Relaxed structures: YSc2S3

In YSc2S3, every Sc atom was replaced by Al, Fe or In. Each began in the structure of YSc2S3, and the atoms and the lattice relaxed within its symmetry.

YSc2S3 (P-3m1), relaxed in PBEsol (our DFT code):
{"group": "P-3m1", "cell": {"a": 3.712, "c": 9.116}, "sites": [["S", "1b", 0, 0, 0.5], ["S", "2d", "1/3", "2/3", 0.8181], ["Sc", "2d", "1/3", "2/3", 0.3398], ["Y", "1a", 0, 0, 0]]}

YSc2S3 (P-3m1), relaxed in TM (VASP):
{"group": "P-3m1", "cell": {"a": 3.743, "c": 9.202}, "sites": [["S", "1b", 0, 0, 0.5], ["S", "2d", "1/3", "2/3", 0.8185], ["Sc", "2d", "1/3", "2/3", 0.3392], ["Y", "1a", 0, 0, 0]]}

YSc2S3 (P-3m1), relaxed in HSE06 (our DFT code):
{"group": "P-3m1", "cell": {"a": 3.727, "c": 9.25}, "sites": [["S", "1b", 0, 0, 0.5], ["S", "2d", "1/3", "2/3", 0.8178], ["Sc", "2d", "1/3", "2/3", 0.3392], ["Y", "1a", 0, 0, 0]]}

YSc2S3 (P-3m1), relaxed in WC (SIESTA):
{"group": "P-3m1", "cell": {"a": 3.716, "c": 9.124}, "sites": [["S", "1b", 0, 0, 0.5], ["S", "2d", "1/3", "2/3", 0.8182], ["Sc", "2d", "1/3", "2/3", 0.3397], ["Y", "1a", 0, 0, 0]]}

YAl2S3 (P-3m1), relaxed in r2SCAN (our DFT code):
{"group": "P-3m1", "cell": {"a": 3.538, "c": 9.888}, "sites": [["Al", "2d", "1/3", "2/3", 0.3456], ["S", "1b", 0, 0, 0.5], ["S", "2d", "1/3", "2/3", 0.7926], ["Y", "1a", 0, 0, 0]]}

YAl2S3 (P-3m1), relaxed in TM (VASP):
{"group": "P-3m1", "cell": {"a": 3.51, "c": 9.827}, "sites": [["Al", "2d", "1/3", "2/3", 0.3457], ["S", "1b", 0, 0, 0.5], ["S", "2d", "1/3", "2/3", 0.793], ["Y", "1a", 0, 0, 0]]}

YAl2S3 (P-3m1), relaxed in HSE06 (our DFT code):
{"group": "P-3m1", "cell": {"a": 3.528, "c": 9.843}, "sites": [["Al", "2d", "1/3", "2/3", 0.3457], ["S", "1b", 0, 0, 0.5], ["S", "2d", "1/3", "2/3", 0.7927], ["Y", "1a", 0, 0, 0]]}

YFe2S3 (P-3m1), spin-polarized, not the ground state, unstable to distortion according to a learned potential, relaxed in r2SCAN (our DFT code):
{"group": "P-3m1", "cell": {"a": 3.872, "c": 8.566}, "sites": [["Fe", "2d", "1/3", "2/3", 0.4048], ["S", "1b", 0, 0, 0.5], ["S", "2d", "1/3", "2/3", 0.8191], ["Y", "1a", 0, 0, 0]]}

YFe2S3 (P-3m1), spin-polarized, not the ground state, unstable to distortion according to a learned potential, relaxed in TM (VASP):
{"group": "P-3m1", "cell": {"a": 3.842, "c": 8.325}, "sites": [["Fe", "2d", "1/3", "2/3", 0.4017], ["S", "1b", 0, 0, 0.5], ["S", "2d", "1/3", "2/3", 0.8127], ["Y", "1a", 0, 0, 0]]}

YIn2S3 (P-3m1), unstable to distortion according to a learned potential, relaxed in r2SCAN (our DFT code):
{"group": "P-3m1", "cell": {"a": 4.001, "c": 10.684}, "sites": [["In", "2d", "1/3", "2/3", 0.3453], ["S", "1b", 0, 0, 0.5], ["S", "2d", "1/3", "2/3", 0.8596], ["Y", "1a", 0, 0, 0]]}

YIn2S3 (P-3m1), unstable to distortion according to a learned potential, relaxed in TM (VASP):
{"group": "P-3m1", "cell": {"a": 3.928, "c": 10.761}, "sites": [["In", "2d", "1/3", "2/3", 0.3435], ["S", "1b", 0, 0, 0.5], ["S", "2d", "1/3", "2/3", 0.8577], ["Y", "1a", 0, 0, 0]]}

YIn2S3 (P-3m1), unstable to distortion according to a learned potential, relaxed in HSE06 (our DFT code):
{"group": "P-3m1", "cell": {"a": 4.005, "c": 10.682}, "sites": [["In", "2d", "1/3", "2/3", 0.3457], ["S", "1b", 0, 0, 0.5], ["S", "2d", "1/3", "2/3", 0.8607], ["Y", "1a", 0, 0, 0]]}

YIn2S3 (P-3m1), unstable to distortion according to a learned potential, relaxed in WC (SIESTA):
{"group": "P-3m1", "cell": {"a": 3.95, "c": 10.617}, "sites": [["In", "2d", "1/3", "2/3", 0.3424], ["S", "1b", 0, 0, 0.5], ["S", "2d", "1/3", "2/3", 0.8588], ["Y", "1a", 0, 0, 0]]}

YIn2S3 (P-3m1), held on the lattice of YSc2S3, relaxed in PBEsol (our DFT code):
{"group": "P-3m1", "cell": {"a": 3.712, "c": 9.116}, "sites": [["In", "2d", "1/3", "2/3", 0.3408], ["S", "1b", 0, 0, 0.5], ["S", "2d", "1/3", "2/3", 0.8333], ["Y", "1a", 0, 0, 0]]}

YIn2S3 (P-3m1), held on the lattice of YSc2S3, relaxed in r2SCAN (our DFT code):
{"group": "P-3m1", "cell": {"a": 3.758, "c": 9.224}, "sites": [["In", "2d", "1/3", "2/3", 0.342], ["S", "1b", 0, 0, 0.5], ["S", "2d", "1/3", "2/3", 0.8351], ["Y", "1a", 0, 0, 0]]}

YIn2S3 (P-3m1), held on the lattice of YSc2S3, relaxed in TM (VASP):
{"group": "P-3m1", "cell": {"a": 3.743, "c": 9.204}, "sites": [["In", "2d", "1/3", "2/3", 0.3415], ["S", "1b", 0, 0, 0.5], ["S", "2d", "1/3", "2/3", 0.8326], ["Y", "1a", 0, 0, 0]]}

YIn2S3 (P-3m1), held on the lattice of YSc2S3, relaxed in HSE06 (our DFT code):
{"group": "P-3m1", "cell": {"a": 3.727, "c": 9.248}, "sites": [["In", "2d", "1/3", "2/3", 0.3422], ["S", "1b", 0, 0, 0.5], ["S", "2d", "1/3", "2/3", 0.8363], ["Y", "1a", 0, 0, 0]]}
